Relaxed structures: Ca3Ga3Si2TaO14

In Ca3Ga3Si2TaO14, every Ca atom was replaced by Mg or Zn. Each began in the structure of Ca3Ga3Si2TaO14, and the atoms and the lattice relaxed within its symmetry.

Mg3Ga3Si2TaO14 (P321), unstable to distortion according to a learned potential, relaxed in PBEsol:
{"group": "P321", "cell": {"a": 7.79, "c": 4.824}, "sites": [["Ga", "3f", 0, 0.7383, 0.5], ["Mg", "3e", 0, 0.4165, 0], ["O", "2d", "1/3", "2/3", 0.2476], ["O", "6g", 0.0716, 0.2322, 0.241], ["O", "6g", 0.1318, 0.6464, 0.725], ["Si", "2d", "1/3", "2/3", 0.5784], ["Ta", "1a", 0, 0, 0]]}

Mg3Ga3Si2TaO14 (P321), unstable to distortion according to a learned potential, relaxed in r2SCAN+D3(BJ):
{"group": "P321", "cell": {"a": 7.757, "c": 4.809}, "sites": [["Ga", "3f", 0, 0.7371, 0.5], ["Mg", "3e", 0, 0.416, 0], ["O", "2d", "1/3", "2/3", 0.2506], ["O", "6g", 0.0725, 0.2329, 0.2417], ["O", "6g", 0.1315, 0.6455, 0.7252], ["Si", "2d", "1/3", "2/3", 0.5806], ["Ta", "1a", 0, 0, 0]]}

Zn3Ga3Si2TaO14 (P321), unstable to distortion according to a learned potential, relaxed in r2SCAN:
{"group": "P321", "cell": {"a": 7.821, "c": 4.789}, "sites": [["Ga", "3f", 0, 0.7319, 0.5], ["O", "2d", "1/3", "2/3", 0.2557], ["O", "6g", 0.0761, 0.2333, 0.241], ["O", "6g", 0.1295, 0.6398, 0.728], ["Si", "2d", "1/3", "2/3", 0.586], ["Ta", "1a", 0, 0, 0], ["Zn", "3e", 0, 0.4154, 0]]}

Zn3Ga3Si2TaO14 (P321), unstable to distortion according to a learned potential, relaxed in r2SCAN+D3(BJ):
{"group": "P321", "cell": {"a": 7.785, "c": 4.784}, "sites": [["Ga", "3f", 0, 0.7332, 0.5], ["O", "2d", "1/3", "2/3", 0.2555], ["O", "6g", 0.0744, 0.2333, 0.2416], ["O", "6g", 0.1294, 0.6408, 0.7287], ["Si", "2d", "1/3", "2/3", 0.586], ["Ta", "1a", 0, 0, 0], ["Zn", "3e", 0, 0.416, 0]]}
